Relaxed structures: In3Ga2P2Sb3

In In3Ga2P2Sb3, every P atom was replaced by N or As. Each began in the structure of In3Ga2P2Sb3, and the atoms and the lattice relaxed within its symmetry.

In3Ga2P2Sb3 (C2), relaxed in PBEsol (VASP):
{"group": "C2", "cell": {"a": 13.586, "b": 6.104, "c": 9.562, "beta": 134.71}, "sites": [["Ga", "4c", 0.2073, 0.9248, 0.2967], ["In", "2b", 0, 0.8552, 0.5], ["In", "4c", 0.1142, 0.3965, 0.9128], ["P", "4c", 0.2038, 0.6353, 0.8016], ["Sb", "2a", 0, 0.6806, 0], ["Sb", "4c", 0.1089, 0.1505, 0.4115]]}

In3Ga2N2Sb3 (C2), relaxed in PBEsol (VASP):
{"group": "C2", "cell": {"a": 12.555, "b": 5.761, "c": 8.81, "beta": 133.55}, "sites": [["Ga", "4c", 0.2203, 0.0342, 0.157], ["In", "2b", 0, 0.2051, 0.5], ["In", "4c", 0.1443, 0.6123, 0.3532], ["N", "4c", 0.199, 0.3658, 0.5923], ["Sb", "2a", 0, 0.3177, 0], ["Sb", "4c", 0.1055, 0.8513, 0.7964]]}

In3Ga2As2Sb3 (C2), relaxed in PBEsol (VASP):
{"group": "C2", "cell": {"a": 13.798, "b": 6.196, "c": 9.731, "beta": 134.79}, "sites": [["As", "4c", 0.2045, 0.365, 0.6085], ["Ga", "4c", 0.2046, 0.0834, 0.11], ["In", "2b", 0, 0.1305, 0.5], ["In", "4c", 0.1082, 0.6017, 0.3078], ["Sb", "2a", 0, 0.3202, 0], ["Sb", "4c", 0.11, 0.8496, 0.809]]}

In3Ga2As2Sb3 (C2), held on the lattice of In3Ga2P2Sb3, relaxed in r2SCAN (VASP):
{"group": "C2", "cell": {"a": 13.647, "b": 6.132, "c": 9.607, "beta": 134.71}, "sites": [["As", "4c", 0.2046, 0.6345, 0.8005], ["Ga", "4c", 0.2047, 0.9168, 0.2995], ["In", "2b", 0, 0.8682, 0.5], ["In", "4c", 0.1082, 0.3978, 0.9091], ["Sb", "2a", 0, 0.6816, 0], ["Sb", "4c", 0.1101, 0.1509, 0.4113]]}

In3Ga2As2Sb3 (C2), held on the lattice of In3Ga2P2Sb3, relaxed in PBEsol (VASP):
{"group": "C2", "cell": {"a": 13.586, "b": 6.104, "c": 9.562, "beta": 134.71}, "sites": [["As", "4c", 0.2046, 0.6346, 0.801], ["Ga", "4c", 0.2048, 0.917, 0.2997], ["In", "2b", 0, 0.8679, 0.5], ["In", "4c", 0.1079, 0.3978, 0.9091], ["Sb", "2a", 0, 0.6817, 0], ["Sb", "4c", 0.11, 0.1507, 0.4115]]}
